Relaxed structures: TiCoRhSi

Biaxial strain was applied to TiCoRhSi in the (001) plane. Positive strain is tensile. Indices refer to the conventional cell of the ordered crystal (Cmmm). On the tetragonal axes of the simpler crystal in which Co and Rh aren't told apart, (001) is of the type {110}. The atoms and the rest of the lattice relaxed, so that the only stress is the imposed one.

TiCoRhSi (Cmmm), -1% biaxial strain in the (001) plane, relaxed in r2SCAN (VASP):
{"group": "Cmmm", "cell": {"a": 5.435, "b": 6.63, "c": 11.043}, "sites": [["Co", "8m", 0.25, 0.25, 0.3806], ["Rh", "8m", 0.25, 0.25, 0.1307], ["Si", "2a", 0, 0, 0], ["Si", "2d", 0, 0, 0.5], ["Si", "4l", 0, 0.5, 0.2618], ["Ti", "2b", 0, 0.5, 0], ["Ti", "2c", 0, 0.5, 0.5], ["Ti", "4k", 0, 0, 0.2642]]}

TiCoRhSi (Cmmm), -1% biaxial strain in the (001) plane, relaxed in PBEsol (VASP):
{"group": "Cmmm", "cell": {"a": 5.407, "b": 6.61, "c": 10.985}, "sites": [["Co", "8m", 0.25, 0.25, 0.1196], ["Rh", "8m", 0.25, 0.25, 0.3695], ["Si", "2a", 0, 0, 0], ["Si", "2d", 0, 0, 0.5], ["Si", "4l", 0, 0.5, 0.2385], ["Ti", "2b", 0, 0.5, 0], ["Ti", "2c", 0, 0.5, 0.5], ["Ti", "4k", 0, 0, 0.2357]]}

TiCoRhSi (Cmmm), +1% biaxial strain in the (001) plane, relaxed in r2SCAN (VASP):
{"group": "Cmmm", "cell": {"a": 5.545, "b": 6.764, "c": 10.901}, "sites": [["Co", "8m", 0.25, 0.25, 0.1195], ["Rh", "8m", 0.25, 0.25, 0.3694], ["Si", "2a", 0, 0, 0], ["Si", "2d", 0, 0, 0.5], ["Si", "4l", 0, 0.5, 0.2398], ["Ti", "2b", 0, 0.5, 0], ["Ti", "2c", 0, 0.5, 0.5], ["Ti", "4k", 0, 0, 0.2373]]}

TiCoRhSi (Cmmm), +1% biaxial strain in the (001) plane, relaxed in PBEsol (VASP):
{"group": "Cmmm", "cell": {"a": 5.516, "b": 6.744, "c": 10.839}, "sites": [["Co", "8m", 0.25, 0.25, 0.3803], ["Rh", "8m", 0.25, 0.25, 0.1304], ["Si", "2a", 0, 0, 0], ["Si", "2d", 0, 0, 0.5], ["Si", "4l", 0, 0.5, 0.26], ["Ti", "2b", 0, 0.5, 0], ["Ti", "2c", 0, 0.5, 0.5], ["Ti", "4k", 0, 0, 0.2629]]}

TiCoRhSi (Cmmm), +2% biaxial strain in the (001) plane, relaxed in r2SCAN (VASP):
{"group": "Cmmm", "cell": {"a": 5.6, "b": 6.831, "c": 10.84}, "sites": [["Co", "8m", 0.25, 0.25, 0.3805], ["Rh", "8m", 0.25, 0.25, 0.1306], ["Si", "2a", 0, 0, 0], ["Si", "2d", 0, 0, 0.5], ["Si", "4l", 0, 0.5, 0.2594], ["Ti", "2b", 0, 0.5, 0], ["Ti", "2c", 0, 0.5, 0.5], ["Ti", "4k", 0, 0, 0.2619]]}

TiCoRhSi (Cmmm), +2% biaxial strain in the (001) plane, relaxed in PBEsol (VASP):
{"group": "Cmmm", "cell": {"a": 5.57, "b": 6.81, "c": 10.775}, "sites": [["Co", "8m", 0.25, 0.25, 0.1197], ["Rh", "8m", 0.25, 0.25, 0.3696], ["Si", "2a", 0, 0, 0], ["Si", "2d", 0, 0, 0.5], ["Si", "4l", 0, 0.5, 0.2407], ["Ti", "2b", 0, 0.5, 0], ["Ti", "2c", 0, 0.5, 0.5], ["Ti", "4k", 0, 0, 0.2378]]}

TiCoRhSi (Cmmm), +2% biaxial strain in the (001) plane, other dimensions held, relaxed in r2SCAN (VASP):
{"group": "Cmmm", "cell": {"a": 5.6, "b": 6.831, "c": 10.969}, "sites": [["Co", "8m", 0.25, 0.25, 0.3804], ["Rh", "8m", 0.25, 0.25, 0.1305], ["Si", "2a", 0, 0, 0], ["Si", "2d", 0, 0, 0.5], ["Si", "4l", 0, 0.5, 0.2598], ["Ti", "2b", 0, 0.5, 0], ["Ti", "2c", 0, 0.5, 0.5], ["Ti", "4k", 0, 0, 0.2623]]}

TiCoRhSi (Cmmm), +2% biaxial strain in the (001) plane, other dimensions held, relaxed in PBEsol (VASP):
{"group": "Cmmm", "cell": {"a": 5.57, "b": 6.81, "c": 10.908}, "sites": [["Co", "8m", 0.25, 0.25, 0.1198], ["Rh", "8m", 0.25, 0.25, 0.3697], ["Si", "2a", 0, 0, 0], ["Si", "2d", 0, 0, 0.5], ["Si", "4l", 0, 0.5, 0.2404], ["Ti", "2b", 0, 0.5, 0], ["Ti", "2c", 0, 0.5, 0.5], ["Ti", "4k", 0, 0, 0.2374]]}
